Relaxed structures: RuAl2

In RuAl2, one Al atom in 18 was replaced by Be, Rh or Re. All runs used one cell of 27 atoms, in which the atoms and the lattice relaxed.

RuAl2 (I4/mmm), relaxed in mBEEF (VASP):
{"group": "I4/mmm", "cell": {"a": 3.107, "c": 8.44}, "sites": [["Al", "4e", 0, 0, 0.3414], ["Ru", "2a", 0, 0, 0]]}

Be substituting for Al in RuAl2 (I4/mmm), 1 in 18, relaxed in r2SCAN (our DFT code):
{"group": "I4mm", "cell": {"a": 9.323, "c": 8.41}, "sites": [["Al", "2a", 0, 0, 0.0127], ["Al", "8c", 0.1594, 0.1594, 0.5039], ["Al", "8c", 0.168, 0.168, 0.8269], ["Al", "8d", 0, 0.3332, 0.0095], ["Al", "8d", 0, 0.3341, 0.3252], ["Be", "2a", 0, 0, 0.3113], ["Ru", "2a", 0, 0, 0.6751], ["Ru", "8c", 0.1664, 0.1664, 0.1682], ["Ru", "8d", 0, 0.3327, 0.6666]]}

Be substituting for Al in RuAl2 (I4/mmm), 1 in 18, relaxed in PBEsol (our DFT code):
{"group": "I4mm", "cell": {"a": 9.318, "c": 8.39}, "sites": [["Al", "2a", 0, 0, 0.0126], ["Al", "8c", 0.1592, 0.1592, 0.5037], ["Al", "8c", 0.168, 0.168, 0.827], ["Al", "8d", 0, 0.3333, 0.0094], ["Al", "8d", 0, 0.334, 0.3254], ["Be", "2a", 0, 0, 0.3102], ["Ru", "2a", 0, 0, 0.6755], ["Ru", "8c", 0.1663, 0.1663, 0.1683], ["Ru", "8d", 0, 0.3327, 0.6666]]}

Be substituting for Al in RuAl2 (I4/mmm), 1 in 18, relaxed in r2SCAN+rVV10 (our DFT code):
{"group": "I4mm", "cell": {"a": 9.307, "c": 8.396}, "sites": [["Al", "2a", 0, 0, 0.0126], ["Al", "8c", 0.1595, 0.1595, 0.5038], ["Al", "8c", 0.1679, 0.1679, 0.827], ["Al", "8d", 0, 0.3332, 0.0093], ["Al", "8d", 0, 0.3341, 0.3253], ["Be", "2a", 0, 0, 0.3116], ["Ru", "2a", 0, 0, 0.675], ["Ru", "8c", 0.1664, 0.1664, 0.1682], ["Ru", "8d", 0, 0.3327, 0.6666]]}

Be substituting for Al in RuAl2 (I4/mmm), 1 in 18, relaxed in mBEEF (VASP):
{"group": "I4mm", "cell": {"a": 9.277, "c": 8.407}, "sites": [["Al", "2a", 0, 0, 0.0136], ["Al", "8c", 0.1599, 0.1599, 0.5043], ["Al", "8c", 0.1677, 0.1677, 0.826], ["Al", "8d", 0, 0.333, 0.01], ["Al", "8d", 0, 0.3341, 0.3249], ["Be", "2a", 0, 0, 0.3111], ["Ru", "2a", 0, 0, 0.6741], ["Ru", "8c", 0.1664, 0.1664, 0.1686], ["Ru", "8d", 0, 0.3328, 0.6665]]}

Rh substituting for Al in RuAl2 (I4/mmm), 1 in 18, relaxed in r2SCAN (our DFT code):
{"group": "I4mm", "cell": {"a": 9.207, "c": 8.798}, "sites": [["Al", "2a", 0, 0, 0.001], ["Al", "8c", 0.154, 0.154, 0.5263], ["Al", "8c", 0.1766, 0.1766, 0.8321], ["Al", "8d", 0, 0.3116, 0.3099], ["Al", "8d", 0, 0.3488, 0.0006], ["Rh", "2a", 0, 0, 0.3503], ["Ru", "2a", 0, 0, 0.7021], ["Ru", "8c", 0.169, 0.169, 0.1363], ["Ru", "8d", 0, 0.3352, 0.6815]]}

Rh substituting for Al in RuAl2 (I4/mmm), 1 in 18, relaxed in PBEsol (our DFT code):
{"group": "I4mm", "cell": {"a": 9.18, "c": 8.828}, "sites": [["Al", "2a", 0, 0, 0.0003], ["Al", "8c", 0.1535, 0.1535, 0.528], ["Al", "8c", 0.1771, 0.1771, 0.8323], ["Al", "8d", 0, 0.3095, 0.3084], ["Al", "8d", 0, 0.3497, 0.0002], ["Rh", "2a", 0, 0, 0.35], ["Ru", "2a", 0, 0, 0.7033], ["Ru", "8c", 0.1689, 0.1689, 0.1345], ["Ru", "8d", 0, 0.3355, 0.6833]]}

Rh substituting for Al in RuAl2 (I4/mmm), 1 in 18, relaxed in r2SCAN+rVV10 (our DFT code):
{"group": "I4mm", "cell": {"a": 9.194, "c": 8.769}, "sites": [["Al", "2a", 0, 0, 0.0011], ["Al", "8c", 0.1542, 0.1542, 0.5257], ["Al", "8c", 0.1765, 0.1765, 0.832], ["Al", "8d", 0, 0.312, 0.3106], ["Al", "8d", 0, 0.3485, 0.0006], ["Rh", "2a", 0, 0, 0.3497], ["Ru", "2a", 0, 0, 0.7017], ["Ru", "8c", 0.1689, 0.1689, 0.137], ["Ru", "8d", 0, 0.3351, 0.681]]}

Rh substituting for Al in RuAl2 (I4/mmm), 1 in 18, relaxed in mBEEF (VASP):
{"group": "I4mm", "cell": {"a": 9.149, "c": 8.827}, "sites": [["Al", "2a", 0, 0, 0.0014], ["Al", "8c", 0.154, 0.154, 0.5278], ["Al", "8c", 0.1766, 0.1766, 0.8316], ["Al", "8d", 0, 0.3098, 0.3077], ["Al", "8d", 0, 0.3493, 0.001], ["Rh", "2a", 0, 0, 0.3525], ["Ru", "2a", 0, 0, 0.7022], ["Ru", "8c", 0.169, 0.169, 0.1351], ["Ru", "8d", 0, 0.3356, 0.6828]]}

Re substituting for Al in RuAl2 (I4/mmm), 1 in 18, relaxed in r2SCAN (our DFT code):
{"group": "I4mm", "cell": {"a": 9.168, "c": 8.92}, "sites": [["Al", "2a", 0, 0, 0.9936], ["Al", "8c", 0.1521, 0.1521, 0.5294], ["Al", "8c", 0.177, 0.177, 0.8316], ["Al", "8d", 0, 0.3064, 0.3096], ["Al", "8d", 0, 0.3495, 0.0013], ["Re", "2a", 0, 0, 0.3366], ["Ru", "2a", 0, 0, 0.7032], ["Ru", "8c", 0.1679, 0.1679, 0.1335], ["Ru", "8d", 0, 0.337, 0.6863]]}

Re substituting for Al in RuAl2 (I4/mmm), 1 in 18, relaxed in PBEsol (our DFT code):
{"group": "I4mm", "cell": {"a": 9.129, "c": 8.989}, "sites": [["Al", "2a", 0, 0, 0.9924], ["Al", "8c", 0.1516, 0.1516, 0.5317], ["Al", "8c", 0.1777, 0.1777, 0.8318], ["Al", "8d", 0, 0.303, 0.307], ["Al", "8d", 0, 0.3504, 0.0011], ["Re", "2a", 0, 0, 0.3366], ["Ru", "2a", 0, 0, 0.7045], ["Ru", "8c", 0.1678, 0.1678, 0.1304], ["Ru", "8d", 0, 0.3379, 0.6897]]}

Re substituting for Al in RuAl2 (I4/mmm), 1 in 18, relaxed in r2SCAN+rVV10 (our DFT code):
{"group": "I4mm", "cell": {"a": 9.156, "c": 8.886}, "sites": [["Al", "2a", 0, 0, 0.9936], ["Al", "8c", 0.1524, 0.1524, 0.5286], ["Al", "8c", 0.1768, 0.1768, 0.8316], ["Al", "8d", 0, 0.3072, 0.3106], ["Al", "8d", 0, 0.3493, 0.0012], ["Re", "2a", 0, 0, 0.3361], ["Ru", "2a", 0, 0, 0.7028], ["Ru", "8c", 0.1678, 0.1678, 0.1344], ["Ru", "8d", 0, 0.3369, 0.6854]]}

Re substituting for Al in RuAl2 (I4/mmm), 1 in 18, relaxed in mBEEF (VASP):
{"group": "I4mm", "cell": {"a": 9.105, "c": 8.95}, "sites": [["Al", "2a", 0, 0, 0.9942], ["Al", "8c", 0.1521, 0.1521, 0.5305], ["Al", "8c", 0.1773, 0.1773, 0.831], ["Al", "8d", 0, 0.3036, 0.3073], ["Al", "8d", 0, 0.3499, 0.0022], ["Re", "2a", 0, 0, 0.3376], ["Ru", "2a", 0, 0, 0.703], ["Ru", "8c", 0.1679, 0.1679, 0.1321], ["Ru", "8d", 0, 0.3376, 0.6882]]}
